Monoclinic Ag4Al7 from first principles

The starting structure is a calculated one from the Alexandria database (agm003208643).

r2SCAN: meta-GGA DFT (our DFT code), gave the structure
PBEsol: plane-wave DFT (our DFT code), relaxed for itself
SevenNet-l3i5: machine-learned potential, relaxed for itself

Computing times, on virtual CPUs of a shared AMD EPYC server
Method | k-points | One run
r2SCAN (our DFT code) | 10×5×10 | 1.7 min on 2 CPUs
r2SCAN (VASP) | 10×5×10 | not given
PBEsol (our DFT code) | 10×5×10 | 94 s on 1 CPU
r2SCAN (our DFT code, second run) | 10×5×10 | 1.9 min on 1 CPU
HSE06 (our DFT code) | 10×5×10 | 3.9 min on 12 CPUs
SevenNet-l3i5 | n/a | under 1 s on 1 CPU
One run is the wall time to compute the 11-atom cell from scratch, at fixed geometry with those k-points, plus any analysis of its bands, orbitals and charges, which differs between methods.

The density of states is a broadened average over interpolated bands, and can be 20% or more from the value at the Fermi level itself.

Property | r2SCAN | PBEsol | SevenNet-l3i5
Formation energy (eV/atom) | −0.014 | −0.060 | −0.034
Volume per atom (Å³) | 16.33 | 16.21 | 16.93
Bulk modulus (GPa) | n/a | 98 | 83
Density of states within 0.4 eV of E_F (states/eV per atom) | 0.30 | 0.31 | n/a
Highest phonon at Γ (cm⁻¹) | n/a | 327 | 272

It has no band gap in r2SCAN. It has none in HSE06 either.

At 0 K, PBEsol finds no imaginary vibration at the zone centre.

data_Ag4Al7
_symmetry_space_group_name_H-M 'C2/m'
_symmetry_Int_Tables_number 12
_cell_length_a 18.783
_cell_length_b 2.893
_cell_length_c 6.787
_cell_angle_alpha 90
_cell_angle_beta 103.08
_cell_angle_gamma 90
loop_
_atom_site_label
_atom_site_fract_x
_atom_site_fract_y
_atom_site_fract_z
Al1 0 0 0
Al2 0.0911 0 0.7296
Al3 0.1823 0 0.4515
Al4 0.546 0 0.3678
Ag1 0.2765 0 0.1944
Ag2 0.6327 0 0.0943